Relaxed structures: Li2H2SeO5

In Li2H2SeO5, a fraction x of the Se atoms was replaced by S. Every composition used one cell of 20 atoms with 2 of these sites, and the atoms and the lattice relaxed.

Li2H2SeO5 (P21), relaxed in PBE+D3(BJ) (VASP):
{"group": "P2_1", "cell": {"a": 5.581, "b": 4.959, "c": 8.414, "beta": 107.3}, "sites": [["H", "2a", 0.0075, 0.2778, 0.9551], ["H", "2a", 0.0385, 0.02, 0.178], ["Li", "2a", 0.3142, 0.399, 0.4943], ["Li", "2a", 0.4382, 0.9079, 0.1026], ["O", "2a", 0.0162, 0.3065, 0.3198], ["O", "2a", 0.0887, 0.9438, 0.0844], ["O", "2a", 0.3111, 0.2361, 0.7089], ["O", "2a", 0.3814, 0.7754, 0.5539], ["O", "2a", 0.458, 0.7812, 0.8894], ["Se", "2a", 0.2793, 0.9001, 0.7068]]}

Li2H2SeO5 (P21), relaxed in r2SCAN+D4 (VASP):
{"group": "P2_1", "cell": {"a": 5.541, "b": 4.923, "c": 8.349, "beta": 107.22}, "sites": [["H", "2a", 0.0068, 0.2751, 0.9553], ["H", "2a", 0.0382, 0.0157, 0.1786], ["Li", "2a", 0.3159, 0.4, 0.4951], ["Li", "2a", 0.4397, 0.9091, 0.1027], ["O", "2a", 0.0164, 0.3098, 0.3208], ["O", "2a", 0.0886, 0.9408, 0.085], ["O", "2a", 0.3102, 0.2361, 0.7094], ["O", "2a", 0.3811, 0.7776, 0.5551], ["O", "2a", 0.4547, 0.7821, 0.8885], ["Se", "2a", 0.2782, 0.9016, 0.7068]]}

Li2H2SeO5 (P21), relaxed in PBE+D3 (CP2K):
{"group": "P2_1", "cell": {"a": 5.593, "b": 4.946, "c": 8.39, "beta": 106.73}, "sites": [["H", "2a", 0.0051, 0.7475, 0.0368], ["H", "2a", 0.0304, 0.9675, 0.1805], ["Li", "2a", 0.308, 0.4138, 0.4901], ["Li", "2a", 0.4392, 0.9171, 0.1045], ["O", "2a", 0.0157, 0.314, 0.314], ["O", "2a", 0.0868, 0.92, 0.0832], ["O", "2a", 0.3005, 0.2563, 0.7085], ["O", "2a", 0.3746, 0.7966, 0.5469], ["O", "2a", 0.4675, 0.7999, 0.8872], ["Se", "2a", 0.2764, 0.9151, 0.706]]}

Li4H4SeSO10 (P1), relaxed in PBE+D3(BJ) (VASP):
20
Lattice="-1.6157 0.0386 -5.2613 -0.0082 4.8674 -0.0331 8.2752 -0.014 0.022" pbc="T T T"
O 1.105 1.527 -5.162
O 4.057 4.03 -5.163
H 5.246 2.518 -5.122
O 6.132 2.178 -4.856
S 1.249 1.939 -3.746
O 1.28 3.427 -3.625
Li 2.997 4.396 -3.616
O 2.51 1.374 -3.18
O 0.093 1.416 -2.961
Li 6.533 2.004 -2.99
O 6.596 3.849 -2.447
Li 0.16 4.444 -2.387
O 3.896 3.825 -1.978
O 5.34 1.228 -1.634
Li 3.495 1.971 -1.585
Se 5.37 4.433 -1.474
O 0.613 4.583 -0.53
H 1.49 0.063 -0.188
H 7.942 1.299 -0.073
H 0.4 3.75 -0.043

Li4H4SeSO10 (P1), relaxed in r2SCAN+D4 (VASP):
20
Lattice="-1.5992 0.0364 -5.2278 -0.0079 4.8324 -0.0312 8.2116 -0.0135 0.0153" pbc="T T T"
O 1.105 1.532 -5.134
H 5.201 2.462 -5.1
O 4.025 4.018 -5.133
O 6.079 2.135 -4.83
S 1.241 1.937 -3.731
O 1.268 3.411 -3.609
Li 2.977 4.372 -3.588
O 2.489 1.379 -3.166
O 0.096 1.413 -2.957
Li 6.484 1.999 -2.969
O 6.542 3.83 -2.422
Li 0.158 4.418 -2.377
O 3.877 3.813 -1.964
O 5.307 1.224 -1.621
Li 3.473 1.966 -1.586
Se 5.332 4.413 -1.462
O 0.617 4.527 -0.525
H 1.486 0.034 -0.185
H 7.882 1.263 -0.067
H 0.398 3.702 -0.045

Li2H2SO5 (P21), relaxed in PBEsol (Quantum ESPRESSO):
{"group": "P2_1", "cell": {"a": 5.49, "b": 4.793, "c": 8.179, "beta": 106.71}, "sites": [["H", "2a", 0.0102, 0.292, 0.9608], ["H", "2a", 0.0248, 0.0432, 0.1802], ["Li", "2a", 0.3007, 0.3913, 0.492], ["Li", "2a", 0.4362, 0.9054, 0.1052], ["O", "2a", 0.0208, 0.8108, 0.6725], ["O", "2a", 0.0824, 0.97, 0.0829], ["O", "2a", 0.3233, 0.1988, 0.7094], ["O", "2a", 0.4009, 0.7664, 0.5778], ["O", "2a", 0.4347, 0.7802, 0.8807], ["S", "2a", 0.2926, 0.8897, 0.7094]]}

Li2H2SO5 (P21), relaxed in PBE+D3(BJ) (VASP):
{"group": "P2_1", "cell": {"a": 5.441, "b": 4.787, "c": 8.114, "beta": 107.05}, "sites": [["H", "2a", 0.0049, 0.2623, 0.9567], ["H", "2a", 0.0247, 0.0063, 0.1851], ["Li", "2a", 0.3025, 0.4054, 0.4903], ["Li", "2a", 0.4407, 0.9126, 0.1048], ["O", "2a", 0.0166, 0.8214, 0.6768], ["O", "2a", 0.0837, 0.9389, 0.0886], ["O", "2a", 0.3144, 0.2148, 0.7083], ["O", "2a", 0.3892, 0.7867, 0.5697], ["O", "2a", 0.4446, 0.7951, 0.8781], ["S", "2a", 0.2883, 0.9044, 0.7074]]}

Li2H2SO5 (P21), relaxed in r2SCAN+D4 (VASP):
{"group": "P2_1", "cell": {"a": 5.405, "b": 4.753, "c": 8.058, "beta": 106.92}, "sites": [["H", "2a", 0.003, 0.2566, 0.9566], ["H", "2a", 0.0232, 0.9977, 0.186], ["Li", "2a", 0.304, 0.4075, 0.4908], ["Li", "2a", 0.4415, 0.9146, 0.1047], ["O", "2a", 0.0159, 0.8252, 0.6764], ["O", "2a", 0.0835, 0.9332, 0.0897], ["O", "2a", 0.3129, 0.2174, 0.7088], ["O", "2a", 0.3881, 0.7907, 0.57], ["O", "2a", 0.442, 0.7974, 0.8773], ["S", "2a", 0.2867, 0.9075, 0.7073]]}

Li2H2SO5 (P21), relaxed in PBE+D3 (CP2K):
{"group": "P2_1", "cell": {"a": 5.435, "b": 4.79, "c": 8.068, "beta": 106.17}, "sites": [["H", "2a", 0.0107, 0.9143, 0.1878], ["H", "2a", 0.0155, 0.7192, 0.0294], ["Li", "2a", 0.2968, 0.4286, 0.4857], ["Li", "2a", 0.44, 0.932, 0.1078], ["O", "2a", 0.0143, 0.8403, 0.6858], ["O", "2a", 0.0803, 0.899, 0.0882], ["O", "2a", 0.3019, 0.2448, 0.7079], ["O", "2a", 0.3786, 0.8175, 0.5612], ["O", "2a", 0.4541, 0.8228, 0.876], ["S", "2a", 0.2834, 0.9293, 0.7069]]}
